Relaxed structures: MnO

The outermost plane of Mn on both faces of a (001) film of MnO was replaced by Mg, Fe or Co. The film has 10 atoms in its cell. They relaxed, at the in-plane lattice that an earlier step gave it.

A (001) film of MnO, about 11 Å thick, spin-polarized, not the ground state, relaxed in PBEsol (VASP):
10
Lattice="3.0685 0 0 0 3.0685 0 0 0 21.6789" pbc="T T F"
O 0 0 6.373
Mn 1.534 1.534 6.395
Mn 0 0 8.602
O 1.534 1.534 8.587
O 0 0 10.839
Mn 1.534 1.534 10.839
Mn 0 0 13.077
O 1.534 1.534 13.092
O 0 0 15.306
Mn 1.534 1.534 15.284

A (001) film of MnO, about 11 Å thick, with Mg for the outermost Mn, spin-polarized, relaxed in PBEsol (VASP):
10
Lattice="3.0685 0 0 0 3.0685 0 0 0 21.9309" pbc="T T F"
O 0 0 6.574
Mg 1.534 1.534 6.644
O 1.534 1.534 8.708
Mn 0 0 8.755
O 0 0 10.965
Mn 1.534 1.534 10.965
Mn 0 0 13.176
O 1.534 1.534 13.223
Mg 1.534 1.534 15.287
O 0 0 15.357

A (001) film of MnO, about 11 Å thick, with Fe for the outermost Mn, spin-polarized, relaxed in PBEsol (VASP):
10
Lattice="3.0685 0 0 0 3.0685 0 0 0 21.9309" pbc="T T F"
O 0 0 6.698
Fe 1.534 1.534 6.834
Mn 0 0 8.764
O 1.534 1.534 8.945
O 0 0 10.965
Mn 1.534 1.534 10.965
O 1.534 1.534 12.986
Mn 0 0 13.167
Fe 1.534 1.534 15.097
O 0 0 15.233

A (001) film of MnO, about 11 Å thick, with Co for the outermost Mn, spin-polarized, relaxed in PBEsol (VASP):
10
Lattice="3.0685 0 0 0 3.0685 0 0 0 21.9309" pbc="T T F"
O 0 0 6.783
Co 1.534 1.534 6.879
Mn 0 0 8.747
O 1.534 1.534 9.001
O 0 0 10.965
Mn 1.534 1.534 10.965
O 1.534 1.534 12.93
Mn 0 0 13.184
O 0 0 15.148
Co 1.534 1.534 15.052
